Relaxed structures: RuIn2

In RuIn2, one In atom in 16 was replaced by Mg, Ag or Cd. All runs used one cell of 24 atoms, in which the atoms and the lattice relaxed.

Mg substituting for In in RuIn2 (P4/mmm), 1 in 16, relaxed in r2SCAN:
{"group": "Immm", "cell": {"a": 9.09, "b": 9.117, "c": 12.151}, "sites": [["In", "2a", 0, 0, 0], ["In", "2b", 0, 0.5, 0.5], ["In", "2c", 0, 0, 0.5], ["In", "4i", 0, 0, 0.251], ["In", "4j", 0, 0.5, 0.2459], ["In", "8k", 0.25, 0.25, 0.25], ["In", "8n", 0.2474, 0.2546, 0], ["Mg", "2d", 0, 0.5, 0], ["Ru", "8l", 0, 0.2467, 0.1263], ["Ru", "8l", 0, 0.2508, 0.3755]]}

Mg substituting for In in RuIn2 (P4/mmm), 1 in 16, relaxed in PBEsol:
{"group": "Immm", "cell": {"a": 9.042, "b": 9.071, "c": 12.081}, "sites": [["In", "2a", 0, 0, 0], ["In", "2b", 0, 0.5, 0.5], ["In", "2c", 0, 0, 0.5], ["In", "4i", 0, 0, 0.2511], ["In", "4j", 0, 0.5, 0.246], ["In", "8k", 0.25, 0.25, 0.25], ["In", "8n", 0.2475, 0.2548, 0], ["Mg", "2d", 0, 0.5, 0], ["Ru", "8l", 0, 0.2465, 0.1263], ["Ru", "8l", 0, 0.2508, 0.3755]]}

Mg substituting for In in RuIn2 (P4/mmm), 1 in 16, relaxed in r2SCAN+SOC:
{"group": "Immm", "cell": {"a": 9.087, "b": 9.116, "c": 12.15}, "sites": [["In", "2a", 0, 0, 0], ["In", "2b", 0, 0.5, 0.5], ["In", "2c", 0, 0, 0.5], ["In", "4i", 0, 0, 0.251], ["In", "4j", 0, 0.5, 0.2458], ["In", "8k", 0.25, 0.25, 0.25], ["In", "8n", 0.2474, 0.2546, 0], ["Mg", "2d", 0, 0.5, 0], ["Ru", "8l", 0, 0.2466, 0.1263], ["Ru", "8l", 0, 0.2508, 0.3755]]}

Mg substituting for In in RuIn2 (P4/mmm), 1 in 16, relaxed in HSE06:
{"group": "Immm", "cell": {"a": 9.063, "b": 9.091, "c": 12.136}, "sites": [["In", "2a", 0, 0, 0], ["In", "2b", 0, 0.5, 0.5], ["In", "2c", 0, 0, 0.5], ["In", "4i", 0, 0, 0.251], ["In", "4j", 0, 0.5, 0.2461], ["In", "8k", 0.25, 0.25, 0.25], ["In", "8n", 0.2474, 0.2547, 0], ["Mg", "2d", 0, 0.5, 0], ["Ru", "8l", 0, 0.2467, 0.1265], ["Ru", "8l", 0, 0.2506, 0.3756]]}

Ag substituting for In in RuIn2 (P4/mmm), 1 in 16, relaxed in r2SCAN:
{"group": "Immm", "cell": {"a": 9.072, "b": 9.135, "c": 12.134}, "sites": [["Ag", "2d", 0, 0.5, 0], ["In", "2a", 0, 0, 0], ["In", "2b", 0, 0.5, 0.5], ["In", "2c", 0, 0, 0.5], ["In", "4i", 0, 0, 0.2517], ["In", "4j", 0, 0.5, 0.2428], ["In", "8k", 0.25, 0.25, 0.25], ["In", "8n", 0.2458, 0.2613, 0], ["Ru", "8l", 0, 0.2437, 0.1266], ["Ru", "8l", 0, 0.2509, 0.3756]]}

Ag substituting for In in RuIn2 (P4/mmm), 1 in 16, relaxed in PBEsol:
{"group": "Immm", "cell": {"a": 9.027, "b": 9.081, "c": 12.058}, "sites": [["Ag", "2d", 0, 0.5, 0], ["In", "2a", 0, 0, 0], ["In", "2b", 0, 0.5, 0.5], ["In", "2c", 0, 0, 0.5], ["In", "4i", 0, 0, 0.2515], ["In", "4j", 0, 0.5, 0.2428], ["In", "8k", 0.25, 0.25, 0.25], ["In", "8n", 0.246, 0.2626, 0], ["Ru", "8l", 0, 0.2443, 0.1262], ["Ru", "8l", 0, 0.2509, 0.3756]]}

Ag substituting for In in RuIn2 (P4/mmm), 1 in 16, relaxed in r2SCAN+SOC:
{"group": "Immm", "cell": {"a": 9.067, "b": 9.133, "c": 12.133}, "sites": [["Ag", "2d", 0, 0.5, 0], ["In", "2a", 0, 0, 0], ["In", "2b", 0, 0.5, 0.5], ["In", "2c", 0, 0, 0.5], ["In", "4i", 0, 0, 0.2517], ["In", "4j", 0, 0.5, 0.2429], ["In", "8k", 0.25, 0.25, 0.25], ["In", "8n", 0.2458, 0.2613, 0], ["Ru", "8l", 0, 0.2438, 0.1266], ["Ru", "8l", 0, 0.2509, 0.3757]]}

Ag substituting for In in RuIn2 (P4/mmm), 1 in 16, relaxed in HSE06:
{"group": "Immm", "cell": {"a": 9.038, "b": 9.113, "c": 12.129}, "sites": [["Ag", "2d", 0, 0.5, 0], ["In", "2a", 0, 0, 0], ["In", "2b", 0, 0.5, 0.5], ["In", "2c", 0, 0, 0.5], ["In", "4i", 0, 0, 0.2521], ["In", "4j", 0, 0.5, 0.2426], ["In", "8k", 0.25, 0.25, 0.25], ["In", "8n", 0.2457, 0.2604, 0], ["Ru", "8l", 0, 0.2429, 0.1269], ["Ru", "8l", 0, 0.2511, 0.3756]]}

Cd substituting for In in RuIn2 (P4/mmm), 1 in 16, relaxed in r2SCAN:
{"group": "Immm", "cell": {"a": 9.085, "b": 9.128, "c": 12.172}, "sites": [["Cd", "2d", 0, 0.5, 0], ["In", "2a", 0, 0, 0], ["In", "2b", 0, 0.5, 0.5], ["In", "2c", 0, 0, 0.5], ["In", "4i", 0, 0, 0.2511], ["In", "4j", 0, 0.5, 0.2469], ["In", "8k", 0.25, 0.25, 0.25], ["In", "8n", 0.2479, 0.2536, 0], ["Ru", "8l", 0, 0.246, 0.1265], ["Ru", "8l", 0, 0.2506, 0.3756]]}

Cd substituting for In in RuIn2 (P4/mmm), 1 in 16, relaxed in PBEsol:
{"group": "Immm", "cell": {"a": 9.04, "b": 9.079, "c": 12.092}, "sites": [["Cd", "2d", 0, 0.5, 0], ["In", "2a", 0, 0, 0], ["In", "2b", 0, 0.5, 0.5], ["In", "2c", 0, 0, 0.5], ["In", "4i", 0, 0, 0.251], ["In", "4j", 0, 0.5, 0.2468], ["In", "8k", 0.25, 0.25, 0.25], ["In", "8n", 0.248, 0.2541, 0], ["Ru", "8l", 0, 0.2462, 0.1262], ["Ru", "8l", 0, 0.2506, 0.3755]]}

Cd substituting for In in RuIn2 (P4/mmm), 1 in 16, relaxed in r2SCAN+SOC:
{"group": "Immm", "cell": {"a": 9.084, "b": 9.128, "c": 12.167}, "sites": [["Cd", "2d", 0, 0.5, 0], ["In", "2a", 0, 0, 0], ["In", "2b", 0, 0.5, 0.5], ["In", "2c", 0, 0, 0.5], ["In", "4i", 0, 0, 0.2511], ["In", "4j", 0, 0.5, 0.2469], ["In", "8k", 0.25, 0.25, 0.25], ["In", "8n", 0.2479, 0.2536, 0], ["Ru", "8l", 0, 0.2459, 0.1264], ["Ru", "8l", 0, 0.2506, 0.3755]]}

Cd substituting for In in RuIn2 (P4/mmm), 1 in 16, relaxed in HSE06:
{"group": "Immm", "cell": {"a": 9.061, "b": 9.111, "c": 12.151}, "sites": [["Cd", "2d", 0, 0.5, 0], ["In", "2a", 0, 0, 0], ["In", "2b", 0, 0.5, 0.5], ["In", "2c", 0, 0, 0.5], ["In", "4i", 0, 0, 0.2512], ["In", "4j", 0, 0.5, 0.2469], ["In", "8k", 0.25, 0.25, 0.25], ["In", "8n", 0.2478, 0.2533, 0], ["Ru", "8l", 0, 0.2455, 0.1267], ["Ru", "8l", 0, 0.2507, 0.3756]]}
